Relaxed structures: Mg6PtAg2

Films of Mg6PtAg2 with (10-11) faces were cut to different thicknesses. Each has the bulk's composition, and bare surfaces. Indices refer to the conventional cell of the ordered crystal (P-3m1). The in-plane lattice was held at the bulk's, and all atoms relaxed.

Mg6PtAg2 (P-3m1), relaxed in PBEsol:
{"group": "P-3m1", "cell": {"a": 4.682, "c": 8.71}, "sites": [["Ag", "2d", "1/3", "2/3", 0.7623], ["Mg", "2c", 0, 0, 0.3017], ["Mg", "2d", "1/3", "2/3", 0.0862], ["Mg", "2d", "1/3", "2/3", 0.4407], ["Pt", "1a", 0, 0, 0]]}

The (10-11) surface of Mg6PtAg2 (P-3m1), 3.7 Å film, relaxed in r2SCAN:
9
Lattice="4.7024 0 0 -2.3512 9.6437 0 0 0 16.0847" pbc="T T F"
Mg 0 1.732 6.667
Mg 2.351 4.022 6.932
Mg 0 6.887 7.111
Ag 2.351 8.699 7.815
Pt 2.351 1.718 8.042
Ag 0 4.381 8.27
Mg 2.351 6.192 8.974
Mg 0 9.058 9.153
Mg 0 1.704 9.418

The (10-11) surface of Mg6PtAg2 (P-3m1), 3.7 Å film, relaxed in PBEsol:
9
Lattice="4.6824 0 0 -2.3412 9.6076 0 0 0 16.0847" pbc="T T F"
Mg 0 1.601 6.665
Mg 2.341 3.949 6.796
Mg 0 6.991 7.148
Ag 2.341 8.646 7.95
Pt 2.341 1.712 8.042
Ag 0 4.385 8.135
Mg 2.341 6.04 8.937
Mg 0 9.082 9.288
Mg 0 1.822 9.419

The (10-11) surface of Mg6PtAg2 (P-3m1), 11.0 Å film, relaxed in r2SCAN:
27
Lattice="4.7024 0 0 -2.3512 9.6437 0 0 0 23.4373" pbc="T T F"
Mg 2.351 4.093 6.661
Mg 0 6.594 6.807
Mg 0 1.615 6.915
Ag 2.351 8.367 7.262
Pt 2.351 2.044 8.209
Ag 0 4.211 8.308
Mg 0 9.117 8.579
Mg 2.351 6.175 8.713
Mg 0 1.67 9.739
Mg 2.351 3.652 10.283
Mg 0 5.892 10.623
Mg 2.351 8.39 10.704
Ag 2.351 0.783 11.149
Pt 0 3.436 11.719
Ag 2.351 6.089 12.288
Mg 0 8.125 12.734
Mg 0 0.98 12.814
Mg 2.351 3.22 13.155
Mg 0 5.202 13.699
Mg 2.351 0.697 14.724
Mg 2.351 7.399 14.858
Ag 0 2.66 15.129
Pt 2.351 4.827 15.228
Ag 0 8.148 16.175
Mg 0 5.257 16.522
Mg 0 0.278 16.631
Mg 2.351 2.779 16.776

The (10-11) surface of Mg6PtAg2 (P-3m1), 11.0 Å film, relaxed in PBEsol:
27
Lattice="4.6824 0 0 -2.3412 9.6076 0 0 0 23.4373" pbc="T T F"
Mg 2.341 4.062 6.659
Mg 0 6.53 6.793
Mg 0 1.548 6.93
Ag 2.341 8.28 7.235
Pt 2.341 2.035 8.232
Ag 0 4.164 8.35
Mg 0 9.063 8.538
Mg 2.341 6.121 8.722
Mg 0 1.655 9.746
Mg 2.341 3.635 10.3
Mg 0 5.872 10.641
Mg 2.341 8.351 10.691
Ag 2.341 0.76 11.113
Pt 0 3.423 11.719
Ag 2.341 6.086 12.324
Mg 0 8.102 12.747
Mg 0 0.974 12.796
Mg 2.341 3.211 13.137
Mg 0 5.191 13.691
Mg 2.341 0.725 14.715
Mg 2.341 7.391 14.899
Ag 0 2.682 15.087
Pt 2.341 4.812 15.205
Ag 0 8.174 16.203
Mg 0 5.298 16.507
Mg 0 0.316 16.645
Mg 2.341 2.784 16.778

The (10-11) surface of Mg6PtAg2 (P-3m1), 14.7 Å film, relaxed in r2SCAN:
36
Lattice="4.7024 0 0 -2.3512 9.6437 0 0 0 27.1136" pbc="T T F"
Mg 2.351 4.227 6.182
Mg 0 1.724 6.839
Mg 0 6.839 6.793
Ag 2.351 8.377 7.381
Ag 0 4.346 7.918
Pt 2.351 2.538 8.127
Mg 0 9.601 8.209
Mg 2.351 5.872 8.562
Mg 0 1.987 9.675
Mg 2.351 8.44 10.277
Mg 2.351 3.63 10.542
Mg 0 5.647 10.516
Ag 2.351 0.781 10.907
Pt 0 3.373 11.974
Ag 2.351 6.165 12.066
Mg 0 8.135 12.364
Mg 0 0.839 12.657
Mg 2.351 3.216 13.399
Mg 0 5.374 13.714
Mg 2.351 7.751 14.457
Mg 2.351 0.454 14.749
Ag 0 2.425 15.048
Pt 2.351 5.217 15.14
Ag 0 7.809 16.207
Mg 2.351 2.942 16.597
Mg 0 4.96 16.572
Mg 0 0.15 16.836
Mg 2.351 6.602 17.439
Mg 0 2.718 18.552
Mg 0 8.632 18.905
Pt 0 6.052 18.986
Ag 2.351 4.244 19.196
Ag 0 0.213 19.733
Mg 2.351 1.751 20.321
Mg 2.351 6.865 20.274
Mg 0 4.363 20.932

The (10-11) surface of Mg6PtAg2 (P-3m1), 14.7 Å film, relaxed in PBEsol:
36
Lattice="4.6824 0 0 -2.3412 9.6076 0 0 0 27.1136" pbc="T T F"
Mg 2.341 4.189 6.17
Mg 0 6.812 6.804
Mg 0 1.685 6.86
Ag 2.341 8.335 7.398
Ag 0 4.308 7.923
Pt 2.341 2.542 8.16
Mg 0 9.553 8.238
Mg 2.341 5.818 8.558
Mg 0 1.995 9.69
Mg 2.341 8.392 10.271
Mg 0 5.632 10.519
Mg 2.341 3.628 10.575
Ag 2.341 0.799 10.911
Pt 0 3.355 11.995
Ag 2.341 6.138 12.096
Mg 0 8.109 12.354
Mg 0 0.819 12.653
Mg 2.341 3.191 13.407
Mg 0 5.367 13.706
Mg 2.341 7.738 14.461
Mg 2.341 0.449 14.76
Ag 0 2.419 15.017
Pt 2.341 5.202 15.119
Ag 0 7.759 16.203
Mg 0 4.929 16.538
Mg 2.341 2.926 16.595
Mg 0 0.166 16.843
Mg 2.341 6.562 17.424
Mg 0 2.74 18.555
Mg 0 8.612 18.875
Pt 0 6.015 18.954
Ag 2.341 4.249 19.191
Ag 0 0.222 19.716
Mg 2.341 1.745 20.31
Mg 2.341 6.872 20.254
Mg 0 4.368 20.943
